Relaxed structures: Na2SnPbI6

Hydrostatic pressure was applied to Na2SnPbI6. The atoms and the lattice relaxed at each pressure.

Na2SnPbI6 (P4/mmm), at 1.5 GPa, relaxed in PBEsol (VASP):
{"group": "P4/mmm", "cell": {"a": 8.494, "c": 6.032}, "sites": [["I", "1b", 0, 0, 0.5], ["I", "1d", 0.5, 0.5, 0.5], ["I", "4j", 0.2526, 0.2526, 0], ["Na", "2e", 0, 0.5, 0.5], ["Pb", "1a", 0, 0, 0], ["Sn", "1c", 0.5, 0.5, 0]]}

Na2SnPbI6 (P4/mmm), at 3 GPa, relaxed in PBEsol (VASP):
{"group": "P4/mmm", "cell": {"a": 8.322, "c": 5.926}, "sites": [["I", "1b", 0, 0, 0.5], ["I", "1d", 0.5, 0.5, 0.5], ["I", "4j", 0.2527, 0.2527, 0], ["Na", "2e", 0, 0.5, 0.5], ["Pb", "1a", 0, 0, 0], ["Sn", "1c", 0.5, 0.5, 0]]}

Na2SnPbI6 (P4/mmm), at 6 GPa, relaxed in PBEsol (VASP):
{"group": "P4/mmm", "cell": {"a": 8.097, "c": 5.763}, "sites": [["I", "1b", 0, 0, 0.5], ["I", "1d", 0.5, 0.5, 0.5], ["I", "4j", 0.2528, 0.2528, 0], ["Na", "2e", 0, 0.5, 0.5], ["Pb", "1a", 0, 0, 0], ["Sn", "1c", 0.5, 0.5, 0]]}
